Crystal record: Al4InP2Sb3 (Imm2)

Al4InP2Sb3 was derived from In5As2Sb3 (Imm2; itself made from InSb by substitution) by replacing As by P, then replacing 80% of the In by Al in an ordered pattern.

VASP relaxed the cell in r2SCAN, with PBE PAW potentials (Al, P, In_d, Sb), a 450 eV cutoff, Gaussian smearing of 0.02 eV. That geometry also served for the hybrid HSE06 (VASP). A copy was also relaxed with PBEsol (VASP).

Computing times, on virtual CPUs of a shared Intel Xeon server
Method | k-points | One run
r2SCAN (VASP) | 6×6×6 | 3.5 min on 2 CPUs
PBEsol (VASP) | 6×6×6 | 3.4 min on 1 CPU
rSCAN (VASP) | 6×6×6 | 8.9 min on 1 CPU
SCAN+rVV10 (VASP) | 6×6×6 | 10 min on 1 CPU
HSE06 (VASP) | 3×3×3 | 2.8 min on 6 CPUs
HSE12s (VASP) | 3×3×3 | 4.3 min on 6 CPUs
One run is the wall time to compute the 10-atom cell from scratch, at fixed geometry with those k-points, plus any analysis of its bands, orbitals and charges, which differs between methods.

Spin-orbit coupling is left out of the properties listed below, though the crystal holds Sb. The formation energy's elemental references include orthorhombic P.

The crystal is orthorhombic, Imm2 (No. 44), with a = 4.205 Å, b = 21.147 Å, c = 5.978 Å. Its sites are P 4d (0, 0.3981, 0.260); Al 4d (0, 0.1036, 0.969), 4d (0, 0.3082, 0.022); In 2b (0, 1/2, 0.020); Sb 4d (0, 0.2000, 0.255), 2a (0, 0, 0.218). In has 2 P at 2.59 and 2 Sb at 2.77 Å.

At 0 K, the machine-learned potential PET-OMat-S finds no imaginary vibration in a supercell of 80 atoms. Its r2SCAN energy of mixing from In5P2Sb3 and Al5P2Sb3 in the Imm2 structure is +13 meV/atom.

Property | r2SCAN | HSE06 | PBEsol
Band gap (eV) | 1.05 | 1.40 | 0.71
Formation energy (eV/atom) | −0.359 | n/a | −0.208
Volume per atom (Å³) | 26.58 | n/a | 26.37
Harmonic-mean electron mass (m_e) | 0.398 | n/a | 0.390
Harmonic-mean hole mass (m_e) | 0.23 | n/a | 0.19

In r2SCAN the gap is nearly direct; the valence edge is mainly Sb p. Local-orbital LDA in the program SIESTA disagrees on the harmonic-mean electron mass, giving 0.135 m_e.